Trigonal WTiCo8Al2 from first principles

WTiCo8Al2 was modelled from NbMoCo8Al2 (P3m1; itself made from NbCo4Al by substitution) by replacing Nb by W, then replacing Mo by Ti.

The geometry is from PBEsol (our DFT code, 420 eV cutoff) under symmetry constraints. Single-point runs followed with the hybrid HSE06 (our DFT code). Values from the machine-learned potential PET-OMat-S follow a separate relaxation.

Computing times, on virtual CPUs of a shared AMD EPYC server
Method | k-points | One run
PBEsol (our DFT code) | 8×8×4 | 2.6 min on 1 CPU
r2SCAN (VASP) | 8×8×4 | not given
HSE06 (our DFT code) | 8×8×4 | 2.5 min on 16 CPUs
HISS (our DFT code) | 8×8×4 | 3.1 min on 16 CPUs
PET-OMat-S | n/a | 2.5 s on 1 CPU
PBEsol+DMFT (w2dynamics) | 10×10×6 | not given
One run is the wall time to compute the 12-atom cell from scratch, at fixed geometry with those k-points, plus any analysis of its bands, orbitals and charges, which differs between methods. DMFT's k-points and times are for primitive cells, which can have fewer atoms, and one run covers its bands and all the iterations of its loop.

HSE06 tends to make a metal's bands too wide and its moments too large, so a GGA is often nearer to measurement. Bulk WTiCo8Al2 was computed with parallel spins. At its relaxed geometry under PBEsol, one antiparallel start ends within 15 meV per magnetic atom, so the true order is left open.

data_WTiCo8Al2
_symmetry_space_group_name_H-M 'P3m1'
_symmetry_Int_Tables_number 156
_cell_length_a 4.623
_cell_length_b 4.623
_cell_length_c 7.487
_cell_angle_alpha 90
_cell_angle_beta 90
_cell_angle_gamma 120
loop_
_atom_site_label
_atom_site_fract_x
_atom_site_fract_y
_atom_site_fract_z
Al1 0.6667 0.3333 0.4436
Al2 0.3333 0.6667 0.5553
Co1 0 0 0.4996
Co2 0 0 0.001
Co3 0.17 0.34 0.2496
Co4 0.339 0.1695 0.7527
W1 0.3333 0.6667 0.9163
Ti1 0.6667 0.3333 0.0772

Formation energy (eV/atom): PBEsol gives −0.211, PET-OMat-S gives −0.187
Spin moment per atom (μB): PBEsol gives 0.26, HSE06 gives 1.18
Volume per atom (Å³): PBEsol gives 11.55, PET-OMat-S gives 12.02
Bulk modulus (GPa): PET-OMat-S gives 177

It has no band gap in PBEsol, and the states at the Fermi level are mainly Co d. It has none in HSE06 or HISS either. The force field EAM disagrees on the volume per atom, giving 13.15 Å³. r2SCAN-L in the program VASP has no result, as it failed a test of convergence. Dynamical mean-field theory (PBEsol+DMFT in w2dynamics; U = 7.3 eV and J = 0.88 eV on Co d; U = 3.7 eV and J = 0.57 eV on Ti d) describes the paramagnet at 600 K. Such results depend on U and J. The paramagnet is a Fermi liquid. It has a mass enhancement of 1.5 and no large unscreened d moment.

At 0 K, PET-OMat-S finds no imaginary vibration in a supercell of 48 atoms.